Relaxed structures: Nb5W4

In Nb5W4, every Nb atom was replaced by Ti, Zr or Hf. Each began in the structure of Nb5W4, and the atoms and the lattice relaxed within its symmetry.

Ti5W4 (I4/mmm), relaxed in PBEsol (VASP):
{"group": "I4/mmm", "cell": {"a": 9.529, "c": 3.151}, "sites": [["Ti", "2a", 0, 0, 0], ["Ti", "8i", 0, 0.3218, 0], ["W", "8h", 0.1709, 0.1709, 0.5]]}

Zr5W4 (I4/mmm), relaxed in PBEsol (VASP):
{"group": "I4/mmm", "cell": {"a": 10.206, "c": 3.265}, "sites": [["W", "8h", 0.178, 0.178, 0.5], ["Zr", "2a", 0, 0, 0], ["Zr", "8i", 0, 0.3194, 0]]}

Hf5W4 (I4/mmm), relaxed in PBEsol (VASP):
{"group": "I4/mmm", "cell": {"a": 10.096, "c": 3.262}, "sites": [["Hf", "2a", 0, 0, 0], ["Hf", "8i", 0, 0.3195, 0], ["W", "8h", 0.1769, 0.1769, 0.5]]}

Zr5W4 (I4/mmm), held on the lattice of Nb5W4, relaxed in r2SCAN (VASP):
{"group": "I4/mmm", "cell": {"a": 9.73, "c": 3.225}, "sites": [["W", "8h", 0.175, 0.175, 0.5], ["Zr", "2a", 0, 0, 0], ["Zr", "8i", 0, 0.3232, 0]]}

Zr5W4 (I4/mmm), held on the lattice of Nb5W4, relaxed in PBEsol (VASP):
{"group": "I4/mmm", "cell": {"a": 9.656, "c": 3.201}, "sites": [["W", "8h", 0.1736, 0.1736, 0.5], ["Zr", "2a", 0, 0, 0], ["Zr", "8i", 0, 0.3238, 0]]}
